Relaxed structures: Na3OCl

In Na3OCl, one Na atom in 24 was replaced by Li or Pb. All runs used one cell of 40 atoms, in which the atoms and the lattice relaxed.

Li substituting for Na in Na3OCl (Pm-3m), 1 in 24, relaxed in r2SCAN (VASP):
{"group": "P4/mmm", "cell": {"a": 8.936, "c": 8.776}, "sites": [["Cl", "4j", 0.2585, 0.2585, 0], ["Cl", "4k", 0.2399, 0.2399, 0.5], ["Li", "1a", 0, 0, 0], ["Na", "1b", 0, 0, 0.5], ["Na", "1c", 0.5, 0.5, 0], ["Na", "1d", 0.5, 0.5, 0.5], ["Na", "2e", 0, 0.5, 0.5], ["Na", "2f", 0, 0.5, 0], ["Na", "8s", 0, 0.2495, 0.2401], ["Na", "8t", 0.25, 0.5, 0.247], ["O", "2g", 0, 0, 0.2184], ["O", "2h", 0.5, 0.5, 0.2526], ["O", "4i", 0, 0.5, 0.2491]]}

Li substituting for Na in Na3OCl (Pm-3m), 1 in 24, relaxed in PBEsol (VASP):
{"group": "P4/mmm", "cell": {"a": 8.981, "c": 8.804}, "sites": [["Cl", "4j", 0.258, 0.258, 0], ["Cl", "4k", 0.2397, 0.2397, 0.5], ["Li", "1a", 0, 0, 0], ["Na", "1b", 0, 0, 0.5], ["Na", "1c", 0.5, 0.5, 0], ["Na", "1d", 0.5, 0.5, 0.5], ["Na", "2e", 0, 0.5, 0.5], ["Na", "2f", 0, 0.5, 0], ["Na", "8s", 0, 0.2493, 0.24], ["Na", "8t", 0.2499, 0.5, 0.2472], ["O", "2g", 0, 0, 0.2182], ["O", "2h", 0.5, 0.5, 0.2526], ["O", "4i", 0, 0.5, 0.2491]]}

Pb substituting for Na in Na3OCl (Pm-3m), 1 in 24, spin-polarized, relaxed in r2SCAN (VASP):
{"group": "P4/mmm", "cell": {"a": 9.026, "c": 9.063}, "sites": [["Cl", "4j", 0.2746, 0.2746, 0], ["Cl", "4k", 0.2379, 0.2379, 0.5], ["Na", "1b", 0, 0, 0.5], ["Na", "1c", 0.5, 0.5, 0], ["Na", "1d", 0.5, 0.5, 0.5], ["Na", "2e", 0, 0.5, 0.5], ["Na", "2f", 0, 0.5, 0], ["Na", "8s", 0, 0.2534, 0.2622], ["Na", "8t", 0.252, 0.5, 0.24], ["O", "2g", 0, 0, 0.2607], ["O", "2h", 0.5, 0.5, 0.2563], ["O", "4i", 0, 0.5, 0.2509], ["Pb", "1a", 0, 0, 0]]}

Pb substituting for Na in Na3OCl (Pm-3m), 1 in 24, spin-polarized, relaxed in PBEsol (VASP):
{"group": "P4/mmm", "cell": {"a": 9.042, "c": 9.098}, "sites": [["Cl", "4j", 0.2707, 0.2707, 0], ["Cl", "4k", 0.2385, 0.2385, 0.5], ["Na", "1b", 0, 0, 0.5], ["Na", "1c", 0.5, 0.5, 0], ["Na", "1d", 0.5, 0.5, 0.5], ["Na", "2e", 0, 0.5, 0.5], ["Na", "2f", 0, 0.5, 0], ["Na", "8s", 0, 0.2534, 0.2605], ["Na", "8t", 0.2513, 0.5, 0.2412], ["O", "2g", 0, 0, 0.2593], ["O", "2h", 0.5, 0.5, 0.2555], ["O", "4i", 0, 0.5, 0.251], ["Pb", "1a", 0, 0, 0]]}
